Relaxed structures: TiMn2

The amount of Cr in TiMn2 was varied, by putting it in place of one Mn atom (site 2 of 2) in cells of 36 and 12 atoms. In each cell the atoms and the lattice relaxed.

TiMn2 (P63/mmc), relaxed in TPSS (VASP):
{"group": "P6_3/mmc", "cell": {"a": 4.685, "c": 7.745}, "sites": [["Mn", "2a", 0, 0, 0], ["Mn", "6h", 0.172, 0.344, 0.75], ["Ti", "4f", "1/3", "2/3", 0.0627]]}

Cr substituting for Mn (site 2 of 2) in TiMn2 (P63/mmc), 12.5% Cr, relaxed in PBEsol (Quantum ESPRESSO):
{"group": "P-3m1", "cell": {"a": 4.704, "c": 7.69}, "sites": [["Cr", "1b", 0, 0, 0.5], ["Mn", "1a", 0, 0, 0], ["Mn", "6i", 0.1722, 0.3444, 0.7503], ["Ti", "2d", "1/3", "2/3", 0.0606], ["Ti", "2d", "1/3", "2/3", 0.4348]]}

Cr substituting for Mn (site 2 of 2) in TiMn2 (P63/mmc), 12.5% Cr, relaxed in PBE (VASP):
{"group": "P-3m1", "cell": {"a": 4.752, "c": 7.764}, "sites": [["Cr", "1b", 0, 0, 0.5], ["Mn", "1a", 0, 0, 0], ["Mn", "6i", 0.1724, 0.3448, 0.7501], ["Ti", "2d", "1/3", "2/3", 0.0607], ["Ti", "2d", "1/3", "2/3", 0.4348]]}

Cr substituting for Mn (site 2 of 2) in TiMn2 (P63/mmc), 12.5% Cr, relaxed in TPSS (VASP):
{"group": "P-3m1", "cell": {"a": 4.716, "c": 7.706}, "sites": [["Cr", "1b", 0, 0, 0.5], ["Mn", "1a", 0, 0, 0], ["Mn", "6i", 0.1721, 0.3441, 0.7501], ["Ti", "2d", "1/3", "2/3", 0.0603], ["Ti", "2d", "1/3", "2/3", 0.4352]]}
